Relaxed structures: CoPtO4

In CoPtO4, the spins of the Co atoms were started parallel, alternating in sign from one plane of Co to the next, or absent. The atoms, the lattice and the sizes of the moments relaxed in each state.

CoPtO4 (I41md), spins ferromagnetic, relaxed in PBEsol (VASP) (doubtful):
{"group": "I4_1md", "cell": {"a": 6.22, "c": 6.04}, "sites": [["Co", "4a", 0, 0, 0.7463], ["O", "8b", 0, 0.1888, 0.5034], ["O", "8b", 0, 0.1963, 0.9839], ["Pt", "4a", 0, 0, 0.2422]]}

CoPtO4 (I41md), spins alternating (001) planes, relaxed in r2SCAN (VASP):
{"group": "I4_1md", "cell": {"a": 6.241, "c": 6.015}, "sites": [["Co", "4a", 0, 0, 0.0042], ["O", "8b", 0, 0.304, 0.016], ["O", "8b", 0, 0.3105, 0.4964], ["Pt", "4a", 0, 0, 0.5079]]}

CoPtO4 (I41md), spins alternating (001) planes, relaxed in PBEsol (VASP):
{"group": "I4_1md", "cell": {"a": 6.209, "c": 6.021}, "sites": [["Co", "4a", 0, 0, 0.0045], ["O", "8b", 0, 0.3042, 0.0163], ["O", "8b", 0, 0.3114, 0.4961], ["Pt", "4a", 0, 0, 0.5077]]}

CoPtO4 (I41md), no spin, relaxed in r2SCAN (VASP):
{"group": "I4_1md", "cell": {"a": 6.241, "c": 6.015}, "sites": [["Co", "4a", 0, 0, 0.7458], ["O", "8b", 0, 0.1895, 0.5036], ["O", "8b", 0, 0.196, 0.984], ["Pt", "4a", 0, 0, 0.2421]]}

CoPtO4 (I41md), no spin, relaxed in PBEsol (VASP):
{"group": "I4_1md", "cell": {"a": 6.209, "c": 6.021}, "sites": [["Co", "4a", 0, 0, 0.7455], ["O", "8b", 0, 0.1887, 0.5039], ["O", "8b", 0, 0.1958, 0.9837], ["Pt", "4a", 0, 0, 0.2423]]}
